Crystal record: AuGaTe2 (P1)

The starting structure is a calculated one from the Alexandria database (agm003066463).

How was it computed?
Structure relaxed by rVV10 in our DFT code. Relaxed separately: the hybrid HSE06+D3(BJ) (our DFT code) and LDA (VASP).

Computing times, on virtual CPUs of a shared AMD EPYC server
Method | k-points | One run
rVV10 (our DFT code) | 9×9×7 | 1.8 min on 1 CPU
LDA (VASP) | 9×9×7 | not given
HSE06+D3(BJ) (our DFT code) | 9×9×7 | 98 s on 8 CPUs
HSE06+D3(BJ) (VASP) | 10×10×8 | not given
One run is the wall time to compute the 4-atom cell from scratch, at fixed geometry with those k-points, plus any analysis of its bands, orbitals and charges, which differs between methods. HSE06+D3(BJ) (VASP) takes its exact exchange from every second k-point along each axis.

The relaxed crystal lies within 0.1 Å of the higher symmetry C2. In a test of crystals so near a higher symmetry, about one in twenty had stopped over 1 meV per atom short of its minimum. HSE06+D3(BJ) (our DFT code): In tests on layered crystals, this functional made a layer's own lattice about 1% too small, and put the layers about 3% too close. HSE06+D3(BJ) tends to make a metal's bands too wide and its moments too large, so a GGA is often nearer to measurement. The density of states is a broadened average over interpolated bands, and can be 20% or more from the value at the Fermi level itself. The geometry comes from the rVV10 functional, which tends to make lattice constants too large, by up to about 3%.

Where are the atoms?
The crystal is triclinic (P1). Its primitive cell in POSCAR format:
AuGaTe2
1.0
4.4931 -0.1401 -0.2029
0.3926 4.4973 -0.1487
0.0274 -0.0484 5.7451
Ga Te Au
1 2 1
Direct
0.3941 0.6464 0.0633
0.4343 0.1852 0.7606
0.8602 0.6122 0.3629
0.9832 0.057 0.0582

What is known of its stability?
At 0 K, rVV10 finds a vibration that is very soft or unstable, though HSE06+D3(BJ) finds no imaginary vibration at the zone centre.

What does the calculation predict?
Property | rVV10 | HSE06+D3(BJ) | LDA
Formation energy (eV/atom) | −0.102 | −0.152 | −0.103
Volume per atom (Å³) | 29.10 | 25.53 | 25.82
Density of states at E_F (states/eV per atom) | 0.10 | 0.02 | 0.12
Highest phonon at Γ (cm⁻¹) | 200 | 224 | n/a

It has no band gap in rVV10, and the states at the Fermi level are mainly Te p. It has none in HSE06+D3(BJ) either. rVV10 in the program VASP has no result, as it relaxes the crystal to another structure. r2SCAN+D3(BJ) in our DFT code has no result, as its relaxation didn't settle in 14 steps.